Computed properties of Nb8Ga (I4/mmm)

This crystal was modelled from Nb8In (I4/mmm) by replacing In by Ga.

How was it computed?
Structure relaxed by r2SCAN in our DFT code. Relaxed separately: PBEsol (our DFT code) and the machine-learned potential PET-OMAD-S.

Computing times, on virtual CPUs of a shared AMD EPYC server
Method | k-points | One run
r2SCAN (our DFT code) | 9×9×9 | 75 s on 1 CPU
PBEsol (our DFT code) | 9×9×9 | 43 s on 1 CPU
rMS-RPBEl (VASP) | 9×9×9 | not given
r2SCAN+SOC (our DFT code) | 9×9×9 | 2 min on 2 CPUs
PET-OMAD-S | n/a | under 1 s on 1 CPU
One run is the wall time to compute the 9-atom cell from scratch, at fixed geometry with those k-points, plus any analysis of its bands, orbitals and charges, which differs between methods.

The density of states is a broadened average over interpolated bands, and can be 20% or more from the value at the Fermi level itself.

Where are the atoms?
The crystal is tetragonal, I4/mmm (No. 139), with a = 9.712 Å, c = 3.378 Å. Its sites are Nb 8h (0.336, 0.336, 0), 8i (0, 0.330, 0); Ga 2a (0, 0, 0).

What does the calculation predict?
Property | r2SCAN | PBEsol | PET-OMAD-S
Formation energy (eV/atom) | −0.090 | −0.078 | −0.046
Volume per atom (Å³) | 17.70 | 17.23 | 17.33
Bulk modulus (GPa) | n/a | 180 | 149
Density of states at E_F (states/eV per atom) | 0.99 | 0.95 | n/a
Highest phonon at Γ (cm⁻¹) | n/a | 224 | 195

It has no band gap in r2SCAN, and the states at the Fermi level are mainly Nb d.

What is known of its stability?
At 0 K, r2SCAN finds almost no stiffness against one strain, though PBEsol finds no imaginary vibration at the zone centre.